Computed properties of Co2Pt3Mn4 (C2/m)

Co2Pt3Mn4 was built from Co2Pd3Ni4 (C2/m) by replacing Ni by Mn, then replacing Pd by Pt.

The geometry is from PBEsol (Quantum ESPRESSO, 45 Ry cutoff) under symmetry constraints. Single-point runs followed with r2SCAN (VASP) and TM (VASP). Values from the machine-learned potential MACE-MPA-0 follow a separate relaxation.

Computing times, on virtual CPUs of a shared Intel Xeon server
Method | k-points | One run
PBEsol (Quantum ESPRESSO) | 9×9×5 | 8 min on 16 CPUs
r2SCAN (VASP) | 9×9×5 | not given
TM (VASP) | 9×9×5 | not given
MACE-MPA-0 | n/a | under 1 s on 1 CPU
PBEsol+DMFT (w2dynamics) | 10×10×6 | not given
One run is the wall time to compute the 9-atom cell from scratch, at fixed geometry with those k-points, plus any analysis of its bands, orbitals and charges, which differs between methods. DMFT's k-points and times are for primitive cells, which can have fewer atoms, and one run covers its bands and all the iterations of its loop.

The formation energy's elemental references include antiferromagnetic fcc Mn. TM is Tao and Mo's meta-GGA, which comes from an expansion of the density matrix. The density of states is a broadened average over interpolated bands, and can be 20% or more from the value at the Fermi level itself. The spins were started parallel, and another order may lie lower.

The crystal is monoclinic, C2/m (No. 12), with a = 10.836 Å, b = 3.784 Å, c = 5.923 Å, β = 106.0°. Its sites are Co 4i (0.2283, 0, 0.307); Mn 4i (0.1178, 0, 0.654), 4i (0.3344, 0, 0.005); Pt 2a (0, 0, 0), 4i (0.5675, 0, 0.341).

At 0 K, MACE-MPA-0 finds no imaginary vibration in a supercell of 72 atoms.

Property | Method and value
Formation energy (eV/atom) | PBEsol gives −0.014, MACE-MPA-0 gives −0.134
Spin moment per atom (μB) | PBEsol gives 1.74, r2SCAN gives 2.07, TM gives 1.80
Volume per atom (Å³) | PBEsol gives 12.97, MACE-MPA-0 gives 13.79
Bulk modulus (GPa) | MACE-MPA-0 gives 137
Density of states within 0.4 eV of E_F (states/eV per atom) | PBEsol gives 1.23, r2SCAN gives 0.77, TM gives 1.05

It has no band gap in PBEsol, and the states at the Fermi level are mainly Mn d and Co d. Dynamical mean-field theory (PBEsol+DMFT in w2dynamics; U = 7.3 eV and J = 0.88 eV on Co d; U = 6 eV and J = 0.76 eV on Mn d) describes the paramagnet at 600 K. Such results depend on U and J. The paramagnet is a bad metal, in which d electrons of Mn scatter too strongly to form quasiparticles, so it has no mass enhancement. It has unscreened d moments of up to 3.5 μB.